Trigonal HgLi2AcBi2 from first principles

HgLi2AcBi2 was derived from NaLi2AcSb2 (P-3m1) by replacing Sb by Bi, then replacing Na by Hg.

VASP relaxed the cell in r2SCAN, with PBE PAW potentials (Li_sv, Hg, Bi_d, Ac), a 520 eV cutoff, Gaussian smearing of 0.1 eV. A copy was also relaxed with PBEsol (VASP), the machine-learned potential SevenNet-0 and SCAN (VASP).

Computing times, on virtual CPUs of a shared Intel Xeon server
Method | k-points | One run
r2SCAN (VASP) | 9×9×5 | 4.5 min on 2 CPUs
PBEsol (VASP) | 9×9×5 | 3.2 min on 1 CPU
SCAN (VASP) | 9×9×5 | 3.4 min on 2 CPUs
TASK (VASP) | 9×9×5 | 21 min on 1 CPU
HSE06 (VASP) | 8×8×6 | 19 min on 16 CPUs
SevenNet-0 | n/a | under 1 s on 1 CPU
One run is the wall time to compute the 6-atom cell from scratch, at fixed geometry with those k-points, plus any analysis of its bands, orbitals and charges, which differs between methods. HSE06 (VASP) takes its exact exchange from every second k-point along each axis.

The density of states is a broadened average over interpolated bands, and can be 20% or more from the value at the Fermi level itself.

The crystal is trigonal (P-3m1). Its primitive cell in extended XYZ format, in Å:
6
Lattice="4.9107 0 0 -2.4554 4.2528 0 0 0 7.854" pbc="T T T"
Li 0 2.835 0.999
Li 2.455 1.418 6.855
Hg 0 0 0
Bi 0 2.835 5.87
Bi 2.455 1.418 1.984
Ac 0 0 3.927

Method | Formation energy (eV/atom) | Volume per atom (Å³) | Density of states at E_F (states/eV per atom)
r2SCAN | −0.681 | 27.34 | 0.38
PBEsol | −0.597 | 26.12 | 0.40
SevenNet-0 | −0.578 | 27.89 | n/a
SCAN | −0.659 | 26.75 | 0.39

It has no band gap in r2SCAN, and the states at the Fermi level are mainly Bi p and Hg s. It has none in HSE06 either.

At 0 K, SevenNet-0 finds almost no stiffness against one strain.